Computed properties of Cs3K3O2Br2 (Fmmm)

Cs3K3O2Br2 was built from Rb3OBr (Pm-3m) by replacing 50% of the Rb by Cs in an ordered pattern, then replacing Rb by K.

VASP relaxed the cell in PBE, with PBE PAW potentials (O, K_sv, Br, Cs_sv), a 520 eV cutoff, Gaussian smearing of 0.02 eV. That geometry also served for the hybrid HSE06@PBE (GPAW). A copy was also relaxed with the machine-learned potential SevenNet-0+D3(BJ).

Computing times, on virtual CPUs of a shared server
Method | k-points | One run
PBE (VASP) | 4×4×4 | not given
HSE06@PBE (GPAW) | 2×2×2 | 2.8 min on 4 CPUs
SevenNet-0+D3(BJ) | n/a | under 1 s on 1 CPU
One run is the wall time to compute the 10-atom cell from scratch, at fixed geometry with those k-points, plus any analysis of its bands, orbitals and charges, which differs between methods.

A machine-learned potential finds that this structure, once disturbed, distorts and gains at least 13 meV per atom. The formation energy's elemental references include the Br2 molecule.

The crystal is orthorhombic (Fmmm). Its primitive cell in POSCAR format:
Cs3K3O2Br2
1.0
7.7082 -0.1398 0
4.034 -3.9205 5.9362
0.3598 -7.7011 0
O Br Cs K
2 2 3 3
Direct
0.2617 0.5 0.7617
0.7383 0.5 0.2383
0 0 0
0.5 0 0.5
0.5 0 0
0 0 0.5
0 0.5 0.5
0.5 0.5 0
0 0.5 0
0.5 0.5 0.5

Property | Method and value
Band gap (eV) | PBE gives 0.48, HSE06@PBE gives 1.90
Formation energy (eV/atom) | PBE gives −1.323, SevenNet-0+D3(BJ) gives −1.482
Volume per atom (Å³) | PBE gives 35.21, SevenNet-0+D3(BJ) gives 33.17
Bulk modulus (GPa) | SevenNet-0+D3(BJ) gives 20
Harmonic-mean electron mass (m_e) | PBE gives 0.348

In PBE the gap is direct; the valence edge is mainly O p; the conduction edge is mainly K s, Br s and Cs s.

At 0 K, SevenNet-0+D3(BJ) finds it unstable, with imaginary vibration at the zone centre (down to 41i cm⁻¹).